Crystal record: AgPdZr2H11 (C2/m)

This crystal was derived from AgPdZr2F11 (C2/m) by replacing F by H.

How was it computed?
Structure relaxed by PBEsol in our DFT code. Relaxed separately: the hybrid HSE06 (our DFT code) and the machine-learned potential PET-MAD-S 1.6.

Computing times, on virtual CPUs of a shared AMD EPYC server
Method | k-points | One run
PBEsol (our DFT code) | 7×7×5 | 34 s on 1 CPU
r2SCAN (our DFT code) | 7×7×5 | 40 s on 1 CPU
TM (VASP) | 7×7×5 | not given
HSE06 (our DFT code) | 7×7×5 | 2 min on 4 CPUs
PET-MAD-S 1.6 | n/a | under 1 s on 1 CPU
PBEsol+DMFT (w2dynamics) | 8×8×8 | not given
One run is the wall time to compute the 15-atom cell from scratch, at fixed geometry with those k-points, plus any analysis of its bands, orbitals and charges, which differs between methods. DMFT's k-points and times are for primitive cells, which can have fewer atoms, and one run covers its bands and all the iterations of its loop.

An atom moved by 1.3 Å as the cell relaxed, so its bonds may not be those that it was built with. The cell's proportions changed by 88% as it relaxed. A machine-learned potential finds that this structure, once disturbed, distorts and gains at least 38 meV per atom. HSE06 tends to make a metal's bands too wide and its moments too large, so a GGA is often nearer to measurement. The density of states is a broadened average over interpolated bands, and can be 20% or more from the value at the Fermi level itself.

Where are the atoms?
The crystal is monoclinic (C2/m). Its primitive cell in POSCAR format:
AgPdZr2H11
1.0
4.6846 -3.023 -0.5822
4.6846 3.023 -0.5822
-4.3686 0 5.061
H Zr Pd Ag
11 2 1 1
Direct
0.5 0.5 0.5
0.7049 0.2951 0
0.2951 0.7049 0
0.2702 0.2702 0.8568
0.7298 0.7298 0.1432
0.3042 0.3042 0.2925
0.6958 0.6958 0.7075
0.9409 0.308 0.4548
0.0591 0.692 0.5452
0.692 0.0591 0.5452
0.308 0.9409 0.4548
0.385 0.385 0.6716
0.615 0.615 0.3284
0 0 0.5
0 0 0

What is known of its stability?
At 0 K, PBEsol finds it unstable against strain.

What does the calculation predict?
Property | Method and value
Formation energy (eV/atom) | PBEsol gives −0.097, HSE06 gives −0.046, PET-MAD-S 1.6 gives −0.052
Volume per atom (Å³) | PBEsol gives 8.53, HSE06 gives 9.09, PET-MAD-S 1.6 gives 8.49
Density of states within 0.4 eV of E_F (states/eV per atom) | PBEsol gives 0.15, HSE06 gives 0.10
Highest phonon at Γ (cm⁻¹) | PBEsol gives 1520, HSE06 gives 1517, PET-MAD-S 1.6 gives 2206

It has no band gap in PBEsol. It has none in HSE06 either. Dynamical mean-field theory (PBEsol+DMFT in w2dynamics; U = 5.2 eV and J = 0.7 eV on Pd d) describes the paramagnet at 600 K. Such results depend on U and J. The paramagnet is a Fermi liquid. It has a mass enhancement of 1.0 and no large unscreened d moment.